Relaxed structures: Au4In7Sb

One point defect at a time was put into Au4In7Sb: In vacancy (site 2 of 5); Au-on-In antisite (site 3 of 5). The perfect cell has 24 atoms. Its lattice was held, and the atoms relaxed.

A neutral In vacancy (site 2 of 5) in Au4In7Sb (Amm2), 24-atom cell, relaxed in PBEsol (VASP):
23
Lattice="4.6484 -4.6631 6.5468 -4.6484 4.6631 6.5468 -4.6484 -4.6631 -6.5468" pbc="T T T"
Au -2.324 -2.29 -3.216
In -2.324 -4.663 -1.805
In -4.67 -2.346 -1.629
Au -4.623 -4.663 0.009
Au -0.025 -4.663 0.009
In 0.098 -7.148 1.649
Sb -2.324 -4.663 1.63
In -4.747 -2.179 1.649
In 0.098 -2.179 1.649
In -2.324 0 1.644
Au -2.324 -6.961 3.249
Au -2.324 -2.365 3.249
Au 2.324 -2.373 3.331
In 2.324 -4.663 4.939
In -4.627 -2.317 4.918
In -0.021 -2.317 4.918
In -2.324 0 4.859
In -4.627 2.317 4.918
In -2.324 -4.663 5.04
Au 0.034 -4.663 6.489
In -0.098 -2.484 8.196
Sb -2.324 0 8.192
Au -0.034 0 13.036

A neutral Au-on-In antisite (site 3 of 5) in Au4In7Sb (Amm2), 24-atom cell, relaxed in PBEsol (VASP):
24
Lattice="4.6484 -4.6631 6.5468 -4.6484 4.6631 6.5468 -4.6484 -4.6631 -6.5468" pbc="T T T"
Au -6.941 -2.321 -3.234
Au -2.356 -2.321 -3.234
In -2.321 -4.672 -1.678
In -4.648 -2.326 -1.628
Au -4.648 -4.633 -0.028
In 0 -7.064 1.625
Sb -2.381 -4.724 1.646
In -4.648 -2.269 1.646
In 0 -2.284 1.639
In -6.895 0.08 1.631
In -2.402 0.08 1.631
Au -2.308 -2.332 3.27
Au 2.308 -2.332 3.27
In -4.648 2.329 4.818
In -2.339 -4.649 4.942
In 2.339 -4.649 4.942
In -4.648 -2.34 4.913
In -2.327 -0.009 4.869
In 0 -2.329 5.011
Au 0 -4.688 6.49
Au -4.648 0.006 6.544
Au -4.648 4.635 6.541
Au 0 -2.419 8.194
Sb -2.268 -0.061 8.193
